Relaxed structures: Sc2CoSi2

One point defect at a time was put into Sc2CoSi2: Sc vacancy (10-fold site); Sc vacancy (6-fold site). The perfect cell has 30 atoms. Its lattice was held, and the atoms relaxed.

Sc2CoSi2 (C2/m), relaxed in r2SCAN+rVV10:
{"group": "C2/m", "cell": {"a": 9.822, "b": 3.931, "c": 9.388, "beta": 118.89}, "sites": [["Co", "4i", 0.2265, 0.5, 0.377], ["Sc", "4i", 0.0007, 0, 0.3288], ["Sc", "4i", 0.184, 0, 0.1052], ["Si", "4i", 0.0113, 0.5, 0.8743], ["Si", "4i", 0.1456, 0.5, 0.5694]]}

A neutral Sc vacancy (10-fold site) in Sc2CoSi2 (C2/m), 30-atom cell, relaxed in r2SCAN:
29
Lattice="4.9226 -5.9082 0.0008 -4.9226 -5.9082 -0.0008 4.5484 0 -8.2381" pbc="T T T"
Sc 5.887 -7.867 -7.357
Sc 5.887 -3.949 -7.357
Sc 0.913 -5.908 -7.32
Si 3.865 -9.904 -7.157
Si 3.88 -5.908 -7.22
Si 3.865 -1.912 -7.157
Sc 3.07 -7.869 -5.533
Sc 3.07 -3.948 -5.533
Co 0.18 -7.902 -5.144
Co 5.022 -5.908 -5.115
Co 0.18 -3.914 -5.144
Si 1.156 -9.873 -4.681
Si 1.156 -1.944 -4.681
Si 1.129 -5.908 -4.641
Si 3.41 -9.898 -3.625
Si 3.381 -5.908 -3.562
Si 3.41 -1.919 -3.625
Co 4.384 -7.89 -3.104
Co -0.503 -5.908 -3.054
Co 4.384 -3.927 -3.104
Sc 1.495 -7.905 -2.716
Sc 6.438 -5.908 -2.748
Sc 1.495 -3.912 -2.716
Si 0.67 -9.852 -1.018
Si 0.662 -5.908 -1.036
Si 0.67 -1.965 -1.018
Sc -1.329 -7.908 -0.892
Sc 3.603 -5.908 -0.889
Sc -1.329 -3.909 -0.892

A neutral Sc vacancy (10-fold site) in Sc2CoSi2 (C2/m), 30-atom cell, relaxed in PBEsol:
29
Lattice="4.8911 -5.8705 0.0045 -4.8911 -5.8705 -0.0045 4.5133 0 -8.1752" pbc="T T T"
Sc 5.841 -7.819 -7.306
Sc 0.915 -5.871 -7.277
Sc 5.841 -3.922 -7.306
Si 3.841 -5.871 -7.165
Si 3.82 -9.857 -7.086
Si 3.82 -1.884 -7.086
Sc 3.036 -7.817 -5.5
Sc 3.036 -3.924 -5.5
Co 0.175 -7.849 -5.112
Co 4.99 -5.871 -5.091
Co 0.175 -3.892 -5.112
Si 1.153 -9.812 -4.651
Si 1.153 -1.929 -4.651
Si 1.126 -5.871 -4.615
Si 3.386 -9.83 -3.593
Si 3.386 -1.911 -3.593
Si 3.359 -5.871 -3.533
Co 4.36 -7.838 -3.071
Co 4.36 -3.903 -3.071
Co -0.5 -5.871 -3.036
Sc 1.495 -7.856 -2.686
Sc -3.375 -5.871 -2.719
Sc 1.495 -3.885 -2.686
Si 0.661 -9.792 -1.011
Si 0.661 -5.871 -1.034
Si 0.661 -1.949 -1.011
Sc -1.328 -7.859 -0.88
Sc 3.569 -5.871 -0.88
Sc -1.328 -3.882 -0.88

A neutral Sc vacancy (10-fold site) in Sc2CoSi2 (C2/m), 30-atom cell, relaxed in r2SCAN+rVV10:
29
Lattice="4.911 -5.897 0.0009 -4.911 -5.897 -0.0009 4.5377 0 -8.219" pbc="T T T"
Sc 5.874 -7.853 -7.342
Sc 0.916 -5.897 -7.306
Sc 5.874 -3.941 -7.342
Si 3.869 -5.897 -7.204
Si 3.851 -9.891 -7.136
Si 3.851 -1.903 -7.136
Sc 3.06 -7.853 -5.523
Sc 3.06 -3.941 -5.523
Co 0.18 -7.887 -5.132
Co 5.012 -5.897 -5.106
Co 0.18 -3.907 -5.132
Si 1.156 -9.855 -4.672
Si 1.156 -1.939 -4.672
Si 1.128 -5.897 -4.632
Si 3.401 -9.879 -3.617
Si 3.373 -5.897 -3.553
Si 3.401 -1.915 -3.617
Co 4.374 -7.875 -3.096
Co 4.374 -3.919 -3.096
Co -0.502 -5.897 -3.05
Sc 1.494 -7.89 -2.707
Sc 1.494 -3.904 -2.707
Sc 1.513 0 -2.739
Si 0.668 -9.834 -1.014
Si 0.661 -5.897 -1.035
Si 0.668 -1.96 -1.014
Sc -1.329 -7.893 -0.888
Sc 3.59 -5.897 -0.885
Sc -1.329 -3.901 -0.888

A neutral Sc vacancy (6-fold site) in Sc2CoSi2 (C2/m), 30-atom cell, relaxed in r2SCAN:
29
Lattice="4.9226 -5.9082 0.0008 -4.9226 -5.9082 -0.0008 4.5484 0 -8.2381" pbc="T T T"
Sc 5.921 -7.86 -7.366
Sc 5.921 -3.956 -7.366
Si 3.933 -9.842 -7.189
Si 3.995 -5.908 -7.199
Si 3.933 -1.975 -7.189
Sc 3.041 -7.853 -5.565
Sc 3.041 -3.964 -5.565
Sc -1.819 -5.908 -5.53
Co 0.11 -7.91 -5.074
Co 5.062 -5.908 -5.113
Co 0.11 -3.906 -5.074
Si 1.068 -5.908 -4.833
Si 1.147 -9.856 -4.67
Si 1.147 -1.961 -4.67
Si 3.353 -5.908 -3.587
Si 3.378 -9.837 -3.539
Si 3.378 -1.979 -3.539
Co 4.368 -7.865 -3.106
Co -0.534 -5.908 -3.108
Co 4.368 -3.952 -3.106
Sc 1.469 -7.878 -2.718
Sc 6.402 -5.908 -2.708
Sc 1.469 -3.938 -2.718
Si 0.649 -9.829 -1.036
Si 0.723 -5.908 -1.04
Si 0.649 -1.988 -1.036
Sc 3.661 -5.908 -0.878
Sc -1.339 -7.839 -0.837
Sc -1.339 -3.977 -0.837

A neutral Sc vacancy (6-fold site) in Sc2CoSi2 (C2/m), 30-atom cell, relaxed in PBEsol:
29
Lattice="4.8911 -5.8705 0.0045 -4.8911 -5.8705 -0.0045 4.5133 0 -8.1752" pbc="T T T"
Sc 5.878 -7.809 -7.313
Sc 5.878 -3.932 -7.313
Si 3.905 -9.788 -7.127
Si 3.947 -5.871 -7.139
Si 3.905 -1.953 -7.127
Sc 3.007 -7.81 -5.528
Sc -1.832 -5.871 -5.493
Sc 3.007 -3.931 -5.528
Co 5.023 -5.871 -5.078
Co 0.108 -7.863 -5.046
Co 0.108 -3.879 -5.046
Si 1.061 -5.871 -4.82
Si 1.141 -9.796 -4.638
Si 1.141 -1.945 -4.638
Si 3.319 -5.871 -3.561
Si 3.355 -9.776 -3.504
Si 3.355 -1.965 -3.504
Co 4.344 -7.812 -3.072
Co -0.521 -5.871 -3.083
Co 4.344 -3.929 -3.072
Sc 1.468 -7.83 -2.689
Sc -3.407 -5.871 -2.685
Sc 1.468 -3.911 -2.689
Si 0.65 -9.771 -1.031
Si 0.713 -5.871 -1.038
Si 0.65 -1.97 -1.031
Sc 3.622 -5.871 -0.87
Sc -1.335 -7.799 -0.827
Sc -1.335 -3.942 -0.827

A neutral Sc vacancy (6-fold site) in Sc2CoSi2 (C2/m), 30-atom cell, relaxed in r2SCAN+rVV10:
29
Lattice="4.911 -5.897 0.0009 -4.911 -5.897 -0.0009 4.5377 0 -8.219" pbc="T T T"
Sc 5.909 -7.843 -7.35
Sc 5.909 -3.951 -7.35
Si 3.925 -9.826 -7.172
Si 3.978 -5.897 -7.182
Si 3.925 -1.968 -7.172
Sc 3.031 -7.84 -5.554
Sc 3.031 -3.954 -5.554
Sc -1.82 -5.897 -5.517
Co 0.111 -7.895 -5.064
Co 5.05 -5.897 -5.102
Co 0.111 -3.899 -5.064
Si 1.066 -5.897 -4.83
Si 1.145 -9.838 -4.66
Si 1.145 -1.956 -4.66
Si 3.343 -5.897 -3.58
Si 3.37 -9.819 -3.529
Si 3.37 -1.975 -3.529
Co 4.359 -7.849 -3.097
Co -0.53 -5.897 -3.101
Co 4.359 -3.945 -3.097
Sc 1.468 -7.863 -2.71
Sc 6.391 -5.897 -2.7
Sc 1.468 -3.931 -2.71
Si 0.651 -9.813 -1.032
Si 0.719 -5.897 -1.038
Si 0.651 -1.981 -1.032
Sc 3.648 -5.897 -0.876
Sc -1.338 -7.827 -0.834
Sc -1.338 -3.967 -0.834
